Relaxed structures: LiIrGa2

In LiIrGa2, every Ga atom was replaced by Al or Zn. Each began in the structure of LiIrGa2, and the atoms and the lattice relaxed within its symmetry.

LiIrGa2 (Fm-3m), relaxed in PBE (GPAW):
{"group": "Fm-3m", "cell": {"a": 6.102}, "sites": [["Ga", "8c", 0.25, 0.25, 0.25], ["Ir", "4a", 0, 0, 0], ["Li", "4b", 0, 0, 0.5]]}

LiIrZn2 (Fm-3m), relaxed in PBE (GPAW):
{"group": "Fm-3m", "cell": {"a": 6.039}, "sites": [["Ir", "4a", 0, 0, 0], ["Li", "4b", 0, 0, 0.5], ["Zn", "8c", 0.25, 0.25, 0.25]]}

LiIrZn2 (Fm-3m), relaxed in PBEsol (VASP):
{"group": "Fm-3m", "cell": {"a": 5.96}, "sites": [["Ir", "4a", 0, 0, 0], ["Li", "4b", 0, 0, 0.5], ["Zn", "8c", 0.25, 0.25, 0.25]]}

LiIrZn2 (Fm-3m), relaxed in r2SCAN (GPAW):
{"group": "Fm-3m", "cell": {"a": 5.98}, "sites": [["Ir", "4a", 0, 0, 0], ["Li", "4b", 0, 0, 0.5], ["Zn", "8c", 0.25, 0.25, 0.25]]}

LiIrAl2 (Fm-3m), held on the lattice of LiIrGa2, relaxed in PBE (GPAW):
{"group": "Fm-3m", "cell": {"a": 6.102}, "sites": [["Al", "8c", 0.25, 0.25, 0.25], ["Ir", "4a", 0, 0, 0], ["Li", "4b", 0, 0, 0.5]]}

LiIrAl2 (Fm-3m), held on the lattice of LiIrGa2, relaxed in r2SCAN (GPAW):
{"group": "Fm-3m", "cell": {"a": 6.033}, "sites": [["Al", "8c", 0.25, 0.25, 0.25], ["Ir", "4a", 0, 0, 0], ["Li", "4b", 0, 0, 0.5]]}
